Relaxed structures: TiNiGe2Si2

In TiNiGe2Si2, every Ti atom was replaced by Zr, Nb or Hf. Each began in the structure of TiNiGe2Si2, and the atoms and the lattice relaxed within its symmetry.

TiNiGe2Si2 (C2), unstable to distortion according to a learned potential, relaxed in PBE (CP2K):
{"group": "C2", "cell": {"a": 4.983, "b": 8.193, "c": 4.998, "beta": 119.74}, "sites": [["Ge", "2a", 0, 0.827, 0], ["Ge", "2b", 0, 0.9346, 0.5], ["Ni", "2b", 0, 0.2502, 0.5], ["Si", "2a", 0, 0.1677, 0], ["Si", "2b", 0, 0.5713, 0.5], ["Ti", "2a", 0, 0.4992, 0]]}

ZrNiGe2Si2 (C2), unstable to distortion according to a learned potential, relaxed in PBEsol (VASP):
{"group": "C2", "cell": {"a": 4.926, "b": 8.364, "c": 5.079, "beta": 117.87}, "sites": [["Ge", "2a", 0, 0.8306, 0], ["Ge", "2b", 0, 0.9249, 0.5], ["Ni", "2b", 0, 0.232, 0.5], ["Si", "2a", 0, 0.1624, 0], ["Si", "2b", 0, 0.6013, 0.5], ["Zr", "2a", 0, 0.4988, 0]]}

ZrNiGe2Si2 (C2), unstable to distortion according to a learned potential, relaxed in PBE (CP2K):
{"group": "C2", "cell": {"a": 4.96, "b": 8.587, "c": 5.131, "beta": 117.61}, "sites": [["Ge", "2a", 0, 0.8293, 0], ["Ge", "2b", 0, 0.9237, 0.5], ["Ni", "2b", 0, 0.2281, 0.5], ["Si", "2a", 0, 0.1642, 0], ["Si", "2b", 0, 0.6045, 0.5], ["Zr", "2a", 0, 0.5002, 0]]}

NbNiGe2Si2 (C2), unstable to distortion according to a learned potential, relaxed in PBEsol (VASP):
{"group": "C2", "cell": {"a": 4.639, "b": 8.4, "c": 4.944, "beta": 114.8}, "sites": [["Ge", "2a", 0, 0.1591, 0], ["Ge", "2b", 0, 0.5904, 0.5], ["Nb", "2a", 0, 0.4819, 0], ["Ni", "2b", 0, 0.2872, 0.5], ["Si", "2a", 0, 0.8233, 0], ["Si", "2b", 0, 0.9082, 0.5]]}

NbNiGe2Si2 (C2), unstable to distortion according to a learned potential, relaxed in PBE (CP2K):
{"group": "C2", "cell": {"a": 4.682, "b": 8.598, "c": 5.023, "beta": 115.15}, "sites": [["Ge", "2a", 0, 0.1606, 0], ["Ge", "2b", 0, 0.5889, 0.5], ["Nb", "2a", 0, 0.4808, 0], ["Ni", "2b", 0, 0.2898, 0.5], ["Si", "2a", 0, 0.8258, 0], ["Si", "2b", 0, 0.9043, 0.5]]}

HfNiGe2Si2 (C2), unstable to distortion according to a learned potential, relaxed in PBEsol (VASP):
{"group": "C2", "cell": {"a": 4.955, "b": 8.182, "c": 5.119, "beta": 118.7}, "sites": [["Ge", "2a", 0, 0.8334, 0], ["Ge", "2b", 0, 0.9234, 0.5], ["Hf", "2a", 0, 0.5001, 0], ["Ni", "2b", 0, 0.2418, 0.5], ["Si", "2a", 0, 0.1634, 0], ["Si", "2b", 0, 0.5878, 0.5]]}

HfNiGe2Si2 (C2), unstable to distortion according to a learned potential, relaxed in PBE (CP2K):
{"group": "C2", "cell": {"a": 5.036, "b": 8.316, "c": 5.171, "beta": 118.72}, "sites": [["Ge", "2a", 0, 0.833, 0], ["Ge", "2b", 0, 0.9242, 0.5], ["Hf", "2a", 0, 0.5003, 0], ["Ni", "2b", 0, 0.2424, 0.5], ["Si", "2a", 0, 0.1642, 0], ["Si", "2b", 0, 0.586, 0.5]]}

HfNiGe2Si2 (C2), held on the lattice of TiNiGe2Si2, relaxed in PBEsol (VASP):
{"group": "C2", "cell": {"a": 4.838, "b": 8.049, "c": 4.963, "beta": 118.95}, "sites": [["Ge", "2a", 0, 0.1664, 0], ["Ge", "2b", 0, 0.5798, 0.5], ["Hf", "2a", 0, 0.4991, 0], ["Ni", "2b", 0, 0.2569, 0.5], ["Si", "2a", 0, 0.8355, 0], ["Si", "2b", 0, 0.9123, 0.5]]}

HfNiGe2Si2 (C2), held on the lattice of TiNiGe2Si2, relaxed in PBE (CP2K):
{"group": "C2", "cell": {"a": 4.983, "b": 8.194, "c": 4.998, "beta": 119.74}, "sites": [["Ge", "2a", 0, 0.8323, 0], ["Ge", "2b", 0, 0.9231, 0.5], ["Hf", "2a", 0, 0.5003, 0], ["Ni", "2b", 0, 0.2437, 0.5], ["Si", "2a", 0, 0.1648, 0], ["Si", "2b", 0, 0.5858, 0.5]]}
